Relaxed structures: Cu2InGaSe4

Biaxial strain was applied to Cu2InGaSe4 in the (001) plane. Positive strain is tensile. The atoms and the rest of the lattice relaxed, so that the only stress is the imposed one.

Cu2InGaSe4 (I-4), -2% biaxial strain in the (001) plane, relaxed in PBE (GPAW):
{"group": "I-4", "cell": {"a": 5.658, "c": 11.849}, "sites": [["Cu", "2a", 0, 0, 0], ["Cu", "2d", 0, 0.5, 0.75], ["Ga", "2b", 0, 0, 0.5], ["In", "2c", 0, 0.5, 0.25], ["Se", "8g", 0.2307, 0.7371, 0.8804]]}

Cu2InGaSe4 (I-4), -1% biaxial strain in the (001) plane, relaxed in PBE (GPAW):
{"group": "I-4", "cell": {"a": 5.716, "c": 11.71}, "sites": [["Cu", "2a", 0, 0, 0], ["Cu", "2d", 0, 0.5, 0.75], ["Ga", "2b", 0, 0, 0.5], ["In", "2c", 0, 0.5, 0.25], ["Se", "8g", 0.2314, 0.7371, 0.8804]]}

Cu2InGaSe4 (I-4), +1% biaxial strain in the (001) plane, relaxed in PBE (GPAW):
{"group": "I-4", "cell": {"a": 5.831, "c": 11.427}, "sites": [["Cu", "2a", 0, 0, 0], ["Cu", "2d", 0, 0.5, 0.75], ["Ga", "2b", 0, 0, 0.5], ["In", "2c", 0, 0.5, 0.25], ["Se", "8g", 0.2328, 0.7369, 0.8803]]}

Cu2InGaSe4 (I-4), +2% biaxial strain in the (001) plane, relaxed in PBE (GPAW):
{"group": "I-4", "cell": {"a": 5.889, "c": 11.285}, "sites": [["Cu", "2a", 0, 0, 0], ["Cu", "2d", 0, 0.5, 0.75], ["Ga", "2b", 0, 0, 0.5], ["In", "2c", 0, 0.5, 0.25], ["Se", "8g", 0.2335, 0.7368, 0.8803]]}

Cu2InGaSe4 (I-4), +2% biaxial strain in the (001) plane, other dimensions held, relaxed in PBE (GPAW):
{"group": "I-4", "cell": {"a": 5.889, "c": 11.569}, "sites": [["Cu", "2a", 0, 0, 0], ["Cu", "2d", 0, 0.5, 0.75], ["Ga", "2b", 0, 0, 0.5], ["In", "2c", 0, 0.5, 0.25], ["Se", "8g", 0.2338, 0.7369, 0.8803]]}
